Crystal record: IrNiCoCu (P3m1)

IrNiCoCu was modelled from IrRhCoCu (P3m1; itself made from RhCo3 by substitution) by replacing Rh by Ni.

Method
VASP relaxed the cell in r2SCAN, with PBE PAW potentials (Co, Ni, Cu, Ir), a 500 eV cutoff, Gaussian smearing of 0.1 eV. That geometry also served for revTPSS (VASP). A copy was also relaxed with PBEsol (GPAW) and the machine-learned potential SevenNet-l3i5.

Computing times, on virtual CPUs of a shared Intel Xeon server
Method | k-points | One run
r2SCAN (VASP) | 18×18×5 | not given
PBEsol (GPAW) | 18×18×5 | 2.7 min on 8 CPUs
revTPSS (VASP) | 18×18×5 | not given
SevenNet-l3i5 | n/a | 1.1 s on 1 CPU
One run is the wall time to compute the 4-atom cell from scratch, at fixed geometry with those k-points, plus any analysis of its bands, orbitals and charges, which differs between methods.

r2SCAN tends to overstate a metal's moments. The Fermi velocity is from interpolated bands, which at times puts it 10 to 20% too low. The density of states is a broadened average over interpolated bands, and can be 20% or more from the value at the Fermi level itself. The spins were started parallel, and another order may lie lower.

Properties
Formation energy (eV/atom): r2SCAN gives 0.070, PBEsol gives 0.094, SevenNet-l3i5 gives 0.064
Spin moment per atom (μB): r2SCAN gives 0.80, PBEsol gives 0.69, revTPSS gives 0.74
Volume per atom (Å³): r2SCAN gives 12.17, PBEsol gives 11.95, SevenNet-l3i5 gives 12.26
Bulk modulus (GPa): SevenNet-l3i5 gives 200
Density of states at E_F (states/eV per atom): r2SCAN gives 0.75, PBEsol gives 1.06, revTPSS gives 0.97
Mean Fermi velocity (10⁵ m/s): r2SCAN gives 3.9, PBEsol gives 2.8, revTPSS gives 3.1

It has no band gap in r2SCAN, and the states at the Fermi level are mainly Ni d, Co d and Ir d.

Stability
At 0 K, SevenNet-l3i5 finds no imaginary vibration in a supercell of 64 atoms. In r2SCAN it is unstable against its elements.

Structure
The crystal is trigonal (P3m1). Its primitive cell in POSCAR format:
IrNiCoCu
1.0
2.6116 0 0
-1.3058 2.2617 0
0 0 8.2388
Co Cu Ni Ir
1 1 1 1
Direct
0.6667 0.3333 0.2604
0.6667 0.3333 0.7383
0 0 0.4936
0 0 0.0077